Relaxed structures: VMoMnFeAl

In VMoMnFeAl, one Al atom in 7 was replaced by Ga or In. All runs used one cell of 35 atoms, in which the atoms and the lattice relaxed.

VMoMnFeAl (R3m), relaxed in PBEsol:
{"group": "R3m", "cell": {"a": 4.057, "c": 12.903}, "sites": [["Al", "3a", 0, 0, 0.2094], ["Fe", "3a", 0, 0, 0.8087], ["Mn", "3a", 0, 0, 0.6126], ["Mo", "3a", 0, 0, 0.4155], ["V", "3a", 0, 0, 0.0002]]}

VMoMnFeAl (R3m), relaxed in HISS:
{"group": "R3m", "cell": {"a": 4.071, "c": 12.821}, "sites": [["Al", "3a", 0, 0, 0.2105], ["Fe", "3a", 0, 0, 0.8087], ["Mn", "3a", 0, 0, 0.6114], ["Mo", "3a", 0, 0, 0.4199], ["V", "3a", 0, 0, 0.9957]]}

VMoMnFeAl (R3m), relaxed in HSE06:
{"group": "R3m", "cell": {"a": 4.064, "c": 12.882}, "sites": [["Al", "3a", 0, 0, 0.7898], ["Fe", "3a", 0, 0, 0.1909], ["Mn", "3a", 0, 0, 0.3883], ["Mo", "3a", 0, 0, 0.5817], ["V", "3a", 0, 0, 0.003]]}

Ga substituting for Al in VMoMnFeAl (R3m), 1 in 7, relaxed in r2SCAN:
{"group": "R3", "cell": {"a": 10.787, "c": 12.949}, "sites": [["Al", "9b", 0.0475, 0.2378, 0.8765], ["Al", "9b", 0.1431, 0.7142, 0.2097], ["Fe", "3a", 0, 0, 0.8088], ["Fe", "9b", 0.0477, 0.2382, 0.4756], ["Fe", "9b", 0.1417, 0.7145, 0.8085], ["Ga", "3a", 0, 0, 0.2092], ["Mn", "3a", 0, 0, 0.6122], ["Mn", "9b", 0.0477, 0.2389, 0.2791], ["Mn", "9b", 0.1428, 0.7143, 0.6121], ["Mo", "3a", 0, 0, 0.4162], ["Mo", "9b", 0.0476, 0.2382, 0.0831], ["Mo", "9b", 0.1428, 0.7143, 0.4162], ["V", "3a", 0, 0, 0.9995], ["V", "9b", 0.0477, 0.2384, 0.6661], ["V", "9b", 0.1429, 0.7144, 0.9991]]}

Ga substituting for Al in VMoMnFeAl (R3m), 1 in 7, relaxed in PBEsol:
{"group": "R3", "cell": {"a": 10.733, "c": 12.902}, "sites": [["Al", "9b", 0.0475, 0.2379, 0.8762], ["Al", "9b", 0.1431, 0.7143, 0.2093], ["Fe", "3a", 0, 0, 0.8088], ["Fe", "9b", 0.0477, 0.2382, 0.4756], ["Fe", "9b", 0.1418, 0.7144, 0.8085], ["Ga", "3a", 0, 0, 0.2088], ["Mn", "3a", 0, 0, 0.6126], ["Mn", "9b", 0.0476, 0.2387, 0.2795], ["Mn", "9b", 0.1428, 0.7143, 0.6125], ["Mo", "3a", 0, 0, 0.4153], ["Mo", "9b", 0.0476, 0.2382, 0.0823], ["Mo", "9b", 0.1428, 0.7144, 0.4154], ["V", "3a", 0, 0, 0.0004], ["V", "9b", 0.0478, 0.2384, 0.667], ["V", "9b", 0.1429, 0.7144, 0.9999]]}

Ga substituting for Al in VMoMnFeAl (R3m), 1 in 7, relaxed in HISS:
{"group": "R3", "cell": {"a": 10.773, "c": 12.817}, "sites": [["Al", "9b", 0.0474, 0.2378, 0.8773], ["Al", "9b", 0.143, 0.7141, 0.2104], ["Fe", "3a", 0, 0, 0.8088], ["Fe", "9b", 0.0476, 0.2381, 0.4755], ["Fe", "9b", 0.1416, 0.7148, 0.8085], ["Ga", "3a", 0, 0, 0.2102], ["Mn", "3a", 0, 0, 0.6113], ["Mn", "9b", 0.048, 0.2396, 0.2782], ["Mn", "9b", 0.1428, 0.7142, 0.6114], ["Mo", "3a", 0, 0, 0.4199], ["Mo", "9b", 0.0477, 0.2381, 0.0867], ["Mo", "9b", 0.1425, 0.7142, 0.4198], ["V", "3a", 0, 0, 0.996], ["V", "9b", 0.0475, 0.2385, 0.6626], ["V", "9b", 0.1427, 0.7144, 0.9956]]}

Ga substituting for Al in VMoMnFeAl (R3m), 1 in 7, relaxed in HSE06:
{"group": "R3", "cell": {"a": 10.752, "c": 12.882}, "sites": [["Al", "9b", 0.0474, 0.2377, 0.8769], ["Al", "9b", 0.143, 0.7141, 0.2101], ["Fe", "3a", 0, 0, 0.8092], ["Fe", "9b", 0.0477, 0.2382, 0.4759], ["Fe", "9b", 0.1414, 0.7146, 0.8088], ["Ga", "3a", 0, 0, 0.2097], ["Mn", "3a", 0, 0, 0.6117], ["Mn", "9b", 0.0479, 0.2395, 0.2787], ["Mn", "9b", 0.1428, 0.7143, 0.6117], ["Mo", "3a", 0, 0, 0.4182], ["Mo", "9b", 0.0477, 0.2382, 0.0851], ["Mo", "9b", 0.1427, 0.7143, 0.4181], ["V", "3a", 0, 0, 0.9972], ["V", "9b", 0.0477, 0.2385, 0.6639], ["V", "9b", 0.1428, 0.7144, 0.9968]]}

In substituting for Al in VMoMnFeAl (R3m), 1 in 7, relaxed in r2SCAN:
{"group": "R3", "cell": {"a": 10.834, "c": 13.016}, "sites": [["Al", "9b", 0.0476, 0.2374, 0.8765], ["Al", "9b", 0.1432, 0.714, 0.2098], ["Fe", "3a", 0, 0, 0.8085], ["Fe", "9b", 0.0481, 0.2388, 0.4764], ["Fe", "9b", 0.1366, 0.7157, 0.8066], ["In", "3a", 0, 0, 0.2084], ["Mn", "3a", 0, 0, 0.6128], ["Mn", "9b", 0.0488, 0.2449, 0.2807], ["Mn", "9b", 0.1425, 0.7146, 0.6116], ["Mo", "3a", 0, 0, 0.4198], ["Mo", "9b", 0.0478, 0.2402, 0.0824], ["Mo", "9b", 0.144, 0.7154, 0.4159], ["V", "3a", 0, 0, 0.9964], ["V", "9b", 0.0487, 0.2388, 0.6664], ["V", "9b", 0.141, 0.7147, 0.9999]]}

In substituting for Al in VMoMnFeAl (R3m), 1 in 7, relaxed in PBEsol:
{"group": "R3", "cell": {"a": 10.778, "c": 12.97}, "sites": [["Al", "9b", 0.0476, 0.2373, 0.8761], ["Al", "9b", 0.1434, 0.7142, 0.2093], ["Fe", "3a", 0, 0, 0.8083], ["Fe", "9b", 0.0482, 0.2389, 0.4765], ["Fe", "9b", 0.1365, 0.7156, 0.8064], ["In", "3a", 0, 0, 0.2082], ["Mn", "3a", 0, 0, 0.6133], ["Mn", "9b", 0.0486, 0.2448, 0.2813], ["Mn", "9b", 0.1424, 0.7146, 0.6119], ["Mo", "3a", 0, 0, 0.4189], ["Mo", "9b", 0.0478, 0.24, 0.0816], ["Mo", "9b", 0.1443, 0.7157, 0.4149], ["V", "3a", 0, 0, 0.9972], ["V", "9b", 0.0489, 0.2388, 0.6674], ["V", "9b", 0.1411, 0.7146, 0.0007]]}

In substituting for Al in VMoMnFeAl (R3m), 1 in 7, relaxed in HISS:
{"group": "R3", "cell": {"a": 10.83, "c": 12.87}, "sites": [["Al", "9b", 0.0473, 0.8094, 0.456], ["Al", "9b", 0.1428, 0.4287, 0.7897], ["Fe", "3a", 0, 0, 0.1913], ["Fe", "9b", 0.0495, 0.8044, 0.8594], ["Fe", "9b", 0.1431, 0.4286, 0.191], ["In", "3a", 0, 0, 0.7906], ["Mn", "3a", 0, 0, 0.3883], ["Mn", "9b", 0.0478, 0.8096, 0.0554], ["Mn", "9b", 0.1374, 0.4214, 0.3876], ["Mo", "3a", 0, 0, 0.5761], ["Mo", "9b", 0.048, 0.81, 0.247], ["Mo", "9b", 0.1407, 0.4258, 0.5808], ["V", "3a", 0, 0, 0.0073], ["V", "9b", 0.0481, 0.8067, 0.6701], ["V", "9b", 0.1425, 0.4277, 0.0037]]}

In substituting for Al in VMoMnFeAl (R3m), 1 in 7, relaxed in HSE06:
{"group": "R3", "cell": {"a": 10.803, "c": 12.94}, "sites": [["Al", "9b", 0.0472, 0.8095, 0.4564], ["Al", "9b", 0.1432, 0.4291, 0.7899], ["Fe", "3a", 0, 0, 0.1908], ["Fe", "9b", 0.0493, 0.8035, 0.8593], ["Fe", "9b", 0.1428, 0.4281, 0.1903], ["In", "3a", 0, 0, 0.7911], ["Mn", "3a", 0, 0, 0.3879], ["Mn", "9b", 0.0478, 0.8093, 0.0553], ["Mn", "9b", 0.1371, 0.4213, 0.3869], ["Mo", "3a", 0, 0, 0.578], ["Mo", "9b", 0.0483, 0.8103, 0.2488], ["Mo", "9b", 0.1408, 0.4261, 0.5823], ["V", "3a", 0, 0, 0.006], ["V", "9b", 0.048, 0.8071, 0.6689], ["V", "9b", 0.1428, 0.4277, 0.0026]]}
